Relaxed structures: Cd3Se2Te

The Se and Te atoms of Cd3Se2Te were arranged in different patterns on the sites that they share. All patterns used one cell of 12 atoms with 6 of these sites, and the atoms and the lattice relaxed.

Cd3Se2Te (P3m1), P3m1 order with 33% unlike pairs, relaxed in r2SCAN (VASP):
{"group": "P3m1", "cell": {"a": 4.441, "c": 21.76}, "sites": [["Cd", "1a", 0, 0, 0.1701], ["Cd", "1a", 0, 0, 0.4896], ["Cd", "1a", 0, 0, 0.8301], ["Cd", "1c", "2/3", "1/3", 0.0108], ["Cd", "1c", "2/3", "1/3", 0.3297], ["Cd", "1c", "2/3", "1/3", 0.6705], ["Se", "1a", 0, 0, 0.2926], ["Se", "1c", "2/3", "1/3", 0.1329], ["Se", "1c", "2/3", "1/3", 0.4522], ["Se", "1c", "2/3", "1/3", 0.7926], ["Te", "1a", 0, 0, 0.6201], ["Te", "1a", 0, 0, 0.9606]]}

Cd3Se2Te (P3m1), P3m1 order with 33% unlike pairs, relaxed in PBEsol (VASP):
{"group": "P3m1", "cell": {"a": 4.402, "c": 21.58}, "sites": [["Cd", "1a", 0, 0, 0.17], ["Cd", "1a", 0, 0, 0.4899], ["Cd", "1a", 0, 0, 0.8301], ["Cd", "1c", "2/3", "1/3", 0.0107], ["Cd", "1c", "2/3", "1/3", 0.3298], ["Cd", "1c", "2/3", "1/3", 0.6705], ["Se", "1a", 0, 0, 0.2926], ["Se", "1c", "2/3", "1/3", 0.1328], ["Se", "1c", "2/3", "1/3", 0.4524], ["Se", "1c", "2/3", "1/3", 0.7925], ["Te", "1a", 0, 0, 0.6202], ["Te", "1a", 0, 0, 0.9604]]}

Cd3Se2Te (P63mc), relaxed in r2SCAN (VASP):
{"group": "P6_3mc", "cell": {"a": 4.441, "c": 21.759}, "sites": [["Cd", "2b", "1/3", "2/3", 0.0067], ["Cd", "2b", "1/3", "2/3", 0.3259], ["Cd", "2b", "1/3", "2/3", 0.666], ["Se", "2b", "1/3", "2/3", 0.1288], ["Se", "2b", "1/3", "2/3", 0.7885], ["Te", "2b", "1/3", "2/3", 0.4564]]}

Cd3Se2Te (P63mc), relaxed in PBEsol (VASP):
{"group": "P6_3mc", "cell": {"a": 4.403, "c": 21.58}, "sites": [["Cd", "2b", "1/3", "2/3", 0.0067], ["Cd", "2b", "1/3", "2/3", 0.3261], ["Cd", "2b", "1/3", "2/3", 0.6659], ["Se", "2b", "1/3", "2/3", 0.1287], ["Se", "2b", "1/3", "2/3", 0.7886], ["Te", "2b", "1/3", "2/3", 0.4564]]}

Cd3Se2Te (P3m1), P3m1 order with 17% unlike pairs, relaxed in r2SCAN (VASP):
{"group": "P3m1", "cell": {"a": 4.442, "c": 21.741}, "sites": [["Cd", "1a", 0, 0, 0.0136], ["Cd", "1a", 0, 0, 0.3326], ["Cd", "1a", 0, 0, 0.6522], ["Cd", "1b", "1/3", "2/3", 0.173], ["Cd", "1b", "1/3", "2/3", 0.4923], ["Cd", "1b", "1/3", "2/3", 0.8333], ["Se", "1a", 0, 0, 0.1358], ["Se", "1a", 0, 0, 0.4552], ["Se", "1b", "1/3", "2/3", 0.2956], ["Se", "1b", "1/3", "2/3", 0.6149], ["Te", "1a", 0, 0, 0.7829], ["Te", "1b", "1/3", "2/3", 0.9633]]}

Cd3Se2Te (P3m1), P3m1 order with 17% unlike pairs, relaxed in PBEsol (VASP):
{"group": "P3m1", "cell": {"a": 4.402, "c": 21.578}, "sites": [["Cd", "1a", 0, 0, 0.0135], ["Cd", "1a", 0, 0, 0.3326], ["Cd", "1a", 0, 0, 0.6524], ["Cd", "1b", "1/3", "2/3", 0.1729], ["Cd", "1b", "1/3", "2/3", 0.4923], ["Cd", "1b", "1/3", "2/3", 0.8335], ["Se", "1a", 0, 0, 0.1355], ["Se", "1a", 0, 0, 0.4553], ["Se", "1b", "1/3", "2/3", 0.2955], ["Se", "1b", "1/3", "2/3", 0.6151], ["Te", "1a", 0, 0, 0.783], ["Te", "1b", "1/3", "2/3", 0.963]]}
